Relaxed structures: SrCuO2

In SrCuO2, one Cu atom in 8 was replaced by Si, Se or Pt. All runs used one cell of 32 atoms, in which the atoms and the lattice relaxed.

Si substituting for Cu in SrCuO2 (Cmcm), 1 in 8, relaxed in r2SCAN:
32
Lattice="0 -0.006 -7.9235 -7.4476 0.0634 3.9616 -1.929 7.8542 3.9675" pbc="T T T"
O -1.896 0.926 -5.027
Sr -3.715 2.693 -4.924
Cu -5.546 1.048 -2.965
O -5.669 2.909 -2.973
Cu -1.892 0.998 -2.95
Sr -1.792 5.305 -2.918
O -1.921 2.828 -2.847
O -3.765 5.157 -1.082
Cu -3.791 6.976 -1.089
O -5.681 0.981 -0.975
Sr -7.509 2.637 -1.035
Sr -3.779 2.666 -0.998
O -7.521 5.073 -0.981
Cu -7.544 6.966 -0.961
O -1.983 2.786 0.815
Sr -1.869 5.243 0.888
Sr -5.645 5.309 0.931
Cu -2.262 0.802 1.044
Cu -5.585 1.069 1.003
O -5.569 2.926 1
O -7.324 7.048 1.041
O -3.731 7.015 1.337
O -5.441 0.993 2.971
Sr -7.478 2.56 3.039
O -7.469 5.072 3.006
Si -3.687 6.866 2.975
Cu -7.443 6.964 3.005
O -3.758 5.212 3.16
O -5.011 7.54 3.646
O -2.362 7.454 3.653
Sr -5.714 5.359 4.98
O -7.605 7.059 4.979

Si substituting for Cu in SrCuO2 (Cmcm), 1 in 8, relaxed in PBEsol:
32
Lattice="0.0021 -0.0095 -7.8887 -7.4095 0.0671 3.9462 -1.9224 7.7999 3.9541" pbc="T T T"
O -1.887 0.927 -5.01
Sr -3.695 2.672 -4.901
O -5.646 2.896 -2.956
Cu -5.515 1.043 -2.95
Cu -1.883 0.983 -2.943
Sr -1.781 5.26 -2.903
O -1.913 2.804 -2.825
O -3.745 5.115 -1.082
Cu -3.773 6.928 -1.1
O -5.651 0.977 -0.969
Sr -7.465 2.62 -1.028
Sr -3.759 2.651 -0.994
O -7.481 5.027 -0.97
Cu -7.508 6.91 -0.95
O -1.976 2.777 0.817
Sr -1.861 5.205 0.881
Sr -5.613 5.274 0.924
Cu -2.257 0.818 1.021
Cu -5.55 1.068 1
O -5.535 2.918 0.995
O -7.286 6.992 1.04
O -3.706 6.953 1.329
O -5.414 0.993 2.959
Sr -7.443 2.542 3.032
O -7.438 5.023 2.999
Si -3.668 6.825 2.978
Cu -7.407 6.908 2.997
O -3.732 5.165 3.169
O -5.013 7.492 3.639
O -2.346 7.43 3.67
Sr -5.688 5.321 4.96
O -7.569 7.008 4.966

Se substituting for Cu in SrCuO2 (Cmcm), 1 in 8, relaxed in r2SCAN:
32
Lattice="0 0 -7.91 -7.2124 -0.0025 3.955 -1.8003 8.1151 3.955" pbc="T T T"
O -1.772 0.889 -4.944
Sr -3.607 2.641 -4.944
Cu -5.426 0.987 -2.962
Cu -1.782 1.039 -2.971
O -5.419 2.883 -2.959
O -1.788 2.921 -2.981
Sr -1.782 5.398 -2.975
O -3.603 7.245 -2.889
O -5.412 0.901 -0.989
O -1.797 1.008 -0.989
Sr -7.208 2.724 -0.989
Sr -3.621 2.737 -0.989
O -7.186 5.221 -0.989
O -3.61 5.216 -0.989
Cu -7.219 7.122 -0.989
Cu -3.598 7.107 -0.989
O -3.603 7.245 0.912
Cu -5.426 0.987 0.985
Cu -1.782 1.039 0.993
O -5.419 2.883 0.981
O -1.788 2.921 1.004
Sr -5.43 5.394 0.992
Sr -1.782 5.398 0.997
O -7.213 7.215 0.99
O -5.434 0.894 2.966
Sr -7.194 2.742 2.966
O -3.619 5.037 2.966
O -7.227 5.226 2.966
Se -3.61 7.047 2.966
Cu -7.206 7.127 2.966
Sr -5.43 5.394 4.94
O -7.213 7.215 4.942

Se substituting for Cu in SrCuO2 (Cmcm), 1 in 8, relaxed in PBEsol:
32
Lattice="0 0 -7.8786 -7.1675 -0.003 3.9393 -1.7885 8.0584 3.9393" pbc="T T T"
O -1.76 0.882 -4.924
Sr -3.584 2.621 -4.924
Cu -5.394 0.985 -2.95
Cu -1.767 1.037 -2.958
O -1.776 2.911 -2.971
Sr -1.77 5.359 -2.964
O -5.385 2.873 -2.947
O -3.575 7.193 -2.879
O -5.376 0.896 -0.985
O -1.784 1.009 -0.985
Sr -7.164 2.705 -0.985
Sr -3.599 2.719 -0.985
O -7.143 5.173 -0.985
O -3.592 5.166 -0.985
Cu -3.579 7.047 -0.985
Cu -7.179 7.065 -0.985
O -3.575 7.193 0.909
Cu -5.394 0.985 0.981
Cu -1.767 1.037 0.988
O -5.385 2.873 0.977
O -1.776 2.911 1.001
Sr -5.395 5.354 0.988
Sr -1.77 5.359 0.994
O -7.166 7.162 0.986
O -5.404 0.888 2.954
Sr -7.149 2.726 2.954
O -3.598 4.995 2.954
O -7.182 5.179 2.954
Se -3.591 6.996 2.954
Cu -7.155 7.069 2.954
Sr -5.395 5.354 4.921
O -7.166 7.162 4.923

Pt substituting for Cu in SrCuO2 (Cmcm), 1 in 8, relaxed in r2SCAN:
32
Lattice="0 0 -7.8742 -7.1999 -0.0018 3.9371 -1.798 8.1295 3.9371" pbc="T T T"
O -1.771 0.903 -4.921
Sr -3.602 2.678 -4.921
Cu -5.416 0.985 -2.95
Cu -1.78 1.045 -2.978
O -1.781 2.927 -2.971
Sr -1.8 5.404 -2.965
O -5.409 2.878 -2.947
O -3.608 7.293 -2.919
O -5.409 0.888 -0.984
O -1.791 0.991 -0.984
Sr -7.194 2.74 -0.984
Sr -3.61 2.726 -0.984
O -7.179 5.235 -0.984
O -3.602 5.196 -0.984
Cu -7.211 7.129 -0.984
Cu -3.59 7.094 -0.984
Cu -5.416 0.985 0.981
Cu -1.78 1.045 1.009
O -5.409 2.878 0.978
O -1.781 2.927 1.002
Sr -5.401 5.399 0.993
Sr -1.8 5.404 0.996
O -7.202 7.229 0.985
O -3.608 7.293 0.951
O -5.419 0.886 2.953
Sr -7.188 2.743 2.953
O -3.612 5.059 2.953
O -7.206 5.234 2.953
Cu -7.19 7.129 2.953
Pt -3.601 7.09 2.953
Sr -5.401 5.399 4.913
O -7.202 7.229 4.921

Pt substituting for Cu in SrCuO2 (Cmcm), 1 in 8, relaxed in PBEsol:
32
Lattice="0 0 -7.8396 -7.1581 -0.0026 3.9198 -1.7866 8.0735 3.9198" pbc="T T T"
O -1.761 0.893 -4.9
Sr -3.58 2.659 -4.9
Cu -1.767 1.047 -2.965
O -1.769 2.92 -2.957
Sr -1.788 5.366 -2.951
Cu -5.386 0.984 -2.937
O -5.378 2.869 -2.933
O -3.584 7.247 -2.913
O -5.376 0.884 -0.98
O -1.78 0.983 -0.98
Sr -7.153 2.721 -0.98
Sr -3.589 2.707 -0.98
O -3.583 5.148 -0.98
O -7.139 5.187 -0.98
Cu -3.572 7.034 -0.98
Cu -7.17 7.072 -0.98
Cu -5.386 0.984 0.977
Cu -1.767 1.047 1.005
O -5.378 2.869 0.973
O -1.769 2.92 0.997
Sr -5.37 5.358 0.988
Sr -1.788 5.366 0.991
O -7.158 7.176 0.981
O -3.584 7.247 0.953
O -5.388 0.881 2.94
Sr -7.145 2.724 2.94
O -3.593 5.015 2.94
O -7.162 5.186 2.94
Pt -3.583 7.031 2.94
Cu -7.143 7.072 2.94
Sr -5.37 5.358 4.892
O -7.158 7.176 4.899
